Computed properties of CrPt7 (Fm-3m)

The starting structure is a calculated one from the Alexandria database (agm003261466).

Our DFT code relaxed the cell in PBEsol, with our DFT code's soft PAW datasets, plane waves to 420 eV, Gaussian smearing of 0.1 eV. A copy was also relaxed with the machine-learned potential MACE-MPA-0, r2SCAN (our DFT code) and the hybrid HSE06 (our DFT code).

Computing times, on virtual CPUs of a shared AMD EPYC server
Method | k-points | One run
PBEsol (our DFT code) | 8×8×8 | 41 s on 1 CPU
r2SCAN (our DFT code) | 8×8×8 | 35 s on 1 CPU
mBEEF (VASP) | 8×8×8 | not given
HSE06 (our DFT code) | 8×8×8 | 67 s on 16 CPUs
HSE12 (our DFT code) | 8×8×8 | 81 s on 16 CPUs
MACE-MPA-0 | n/a | under 1 s on 1 CPU
PBEsol+DMFT (w2dynamics) | 8×8×8 | not given
One run is the wall time to compute the 8-atom cell from scratch, at fixed geometry with those k-points, plus any analysis of its bands, orbitals and charges, which differs between methods. DMFT's k-points and times are for primitive cells, which can have fewer atoms, and one run covers its bands and all the iterations of its loop.

HSE06 tends to make a metal's bands too wide and its moments too large, so a GGA is often nearer to measurement. The density of states is a broadened average over interpolated bands, and can be 20% or more from the value at the Fermi level itself. Bulk CrPt7 was computed with parallel spins. At its relaxed geometry under PBEsol, the lower of two antiparallel starts ends about 35 meV per magnetic atom higher, and no other order was tried.

data_CrPt7
_symmetry_space_group_name_H-M 'Fm-3m'
_symmetry_Int_Tables_number 225
_cell_length_a 7.794
_cell_length_b 7.794
_cell_length_c 7.794
_cell_angle_alpha 90
_cell_angle_beta 90
_cell_angle_gamma 90
loop_
_atom_site_label
_atom_site_fract_x
_atom_site_fract_y
_atom_site_fract_z
Cr1 0 0 0
Pt1 0 0 0.5
Pt2 0 0.25 0.25

Formation energy (eV/atom): PBEsol gives −0.100, MACE-MPA-0 gives −0.119, r2SCAN gives −0.167
Bulk modulus (GPa): PBEsol gives 269, MACE-MPA-0 gives 250, r2SCAN gives 253
Density of states within 0.4 eV of E_F (states/eV per atom): PBEsol gives 1.29, r2SCAN gives 1.24, HSE06 gives 0.87
Shear modulus (GPa): PBEsol gives 82, MACE-MPA-0 gives 74, r2SCAN gives 70

At 0 K, PBEsol finds no imaginary vibration at the zone centre.